Relaxed structures: TiNb3Al2C2

Biaxial strain was applied to TiNb3Al2C2 in the (0001) plane. Positive strain is tensile. The atoms and the rest of the lattice relaxed, so that the only stress is the imposed one.

TiNb3Al2C2 (P-3m1), relaxed in PBE (GPAW):
{"group": "P-3m1", "cell": {"a": 3.095, "c": 27.855}, "sites": [["Al", "2d", "1/3", "2/3", 0.3745], ["Al", "2d", "1/3", "2/3", 0.8742], ["C", "1a", 0, 0, 0], ["C", "1b", 0, 0, 0.5], ["C", "2c", 0, 0, 0.2477], ["Nb", "2d", "1/3", "2/3", 0.0447], ["Nb", "2d", "1/3", "2/3", 0.5447], ["Nb", "2d", "1/3", "2/3", 0.7066], ["Ti", "2d", "1/3", "2/3", 0.2069]]}

TiNb3Al2C2 (P-3m1), -2% biaxial strain in the (0001) plane, relaxed in PBE (GPAW):
{"group": "P-3m1", "cell": {"a": 3.033, "c": 28.246}, "sites": [["Al", "2d", "1/3", "2/3", 0.3743], ["Al", "2d", "1/3", "2/3", 0.8741], ["C", "1a", 0, 0, 0], ["C", "1b", 0, 0, 0.5], ["C", "2c", 0, 0, 0.2474], ["Nb", "2d", "1/3", "2/3", 0.045], ["Nb", "2d", "1/3", "2/3", 0.545], ["Nb", "2d", "1/3", "2/3", 0.7067], ["Ti", "2d", "1/3", "2/3", 0.2066]]}

TiNb3Al2C2 (P-3m1), -1% biaxial strain in the (0001) plane, relaxed in PBE (GPAW):
{"group": "P-3m1", "cell": {"a": 3.064, "c": 28.052}, "sites": [["Al", "2d", "1/3", "2/3", 0.3744], ["Al", "2d", "1/3", "2/3", 0.8742], ["C", "1a", 0, 0, 0], ["C", "1b", 0, 0, 0.5], ["C", "2c", 0, 0, 0.2476], ["Nb", "2d", "1/3", "2/3", 0.0448], ["Nb", "2d", "1/3", "2/3", 0.5449], ["Nb", "2d", "1/3", "2/3", 0.7067], ["Ti", "2d", "1/3", "2/3", 0.2068]]}

TiNb3Al2C2 (P-3m1), +1% biaxial strain in the (0001) plane, relaxed in PBE (GPAW):
{"group": "P-3m1", "cell": {"a": 3.125, "c": 27.652}, "sites": [["Al", "2d", "1/3", "2/3", 0.3746], ["Al", "2d", "1/3", "2/3", 0.8742], ["C", "1a", 0, 0, 0], ["C", "1b", 0, 0, 0.5], ["C", "2c", 0, 0, 0.2478], ["Nb", "2d", "1/3", "2/3", 0.0446], ["Nb", "2d", "1/3", "2/3", 0.5446], ["Nb", "2d", "1/3", "2/3", 0.7066], ["Ti", "2d", "1/3", "2/3", 0.207]]}

TiNb3Al2C2 (P-3m1), +2% biaxial strain in the (0001) plane, relaxed in PBE (GPAW):
{"group": "P-3m1", "cell": {"a": 3.156, "c": 27.444}, "sites": [["Al", "2d", "1/3", "2/3", 0.3747], ["Al", "2d", "1/3", "2/3", 0.8742], ["C", "1a", 0, 0, 0], ["C", "1b", 0, 0, 0.5], ["C", "2c", 0, 0, 0.248], ["Nb", "2d", "1/3", "2/3", 0.0445], ["Nb", "2d", "1/3", "2/3", 0.5445], ["Nb", "2d", "1/3", "2/3", 0.7065], ["Ti", "2d", "1/3", "2/3", 0.2071]]}

TiNb3Al2C2 (P-3m1), +2% biaxial strain in the (0001) plane, other dimensions held, relaxed in PBE (GPAW):
{"group": "P-3m1", "cell": {"a": 3.156, "c": 27.855}, "sites": [["Al", "2d", "1/3", "2/3", 0.3748], ["Al", "2d", "1/3", "2/3", 0.8743], ["C", "1a", 0, 0, 0], ["C", "1b", 0, 0, 0.5], ["C", "2c", 0, 0, 0.2482], ["Nb", "2d", "1/3", "2/3", 0.0441], ["Nb", "2d", "1/3", "2/3", 0.5441], ["Nb", "2d", "1/3", "2/3", 0.7067], ["Ti", "2d", "1/3", "2/3", 0.2077]]}
